Relaxed structures: NbTe3

In NbTe3, a fraction x of the Te atoms was replaced by Se. Every composition used one cell of 8 atoms with 6 of these sites, and the atoms and the lattice relaxed.

NbTe2Se (Pm), unstable to distortion according to a learned potential, relaxed in rev-vdW-DF2 (VASP):
{"group": "Pm", "cell": {"a": 5.942, "b": 3.564, "c": 9.782, "beta": 99.37}, "sites": [["Nb", "1a", 0.2562, 0, 0.3334], ["Nb", "1b", 0.7321, 0.5, 0.6697], ["Se", "1b", 0.2904, 0.5, 0.537], ["Se", "1b", 0.4266, 0.5, 0.1742], ["Te", "1a", 0.0396, 0, 0.8268], ["Te", "1a", 0.5465, 0, 0.8473], ["Te", "1a", 0.7545, 0, 0.4458], ["Te", "1b", 0.9543, 0.5, 0.1658]]}

Nb2Te3Se3 (Pm), relaxed in rev-vdW-DF2 (VASP):
{"group": "Pm", "cell": {"a": 5.704, "b": 3.526, "c": 9.767, "beta": 98.24}, "sites": [["Nb", "1a", 0.2445, 0, 0.3364], ["Nb", "1b", 0.7589, 0.5, 0.6766], ["Se", "1a", 0.0366, 0, 0.8193], ["Se", "1b", 0.2867, 0.5, 0.5429], ["Se", "1b", 0.4254, 0.5, 0.1735], ["Te", "1a", 0.5436, 0, 0.8462], ["Te", "1a", 0.7576, 0, 0.4467], ["Te", "1b", 0.9466, 0.5, 0.1584]]}

Nb2TeSe5 (Pm), relaxed in rev-vdW-DF2 (VASP):
{"group": "Pm", "cell": {"a": 5.434, "b": 3.51, "c": 9.477, "beta": 98.97}, "sites": [["Nb", "1a", 0.2003, 0, 0.3316], ["Nb", "1b", 0.8036, 0.5, 0.6577], ["Se", "1a", 0.08, 0, 0.8265], ["Se", "1a", 0.7377, 0, 0.4471], ["Se", "1b", 0.2664, 0.5, 0.5466], ["Se", "1b", 0.3989, 0.5, 0.1718], ["Se", "1b", 0.9153, 0.5, 0.1729], ["Te", "1a", 0.5978, 0, 0.8457]]}
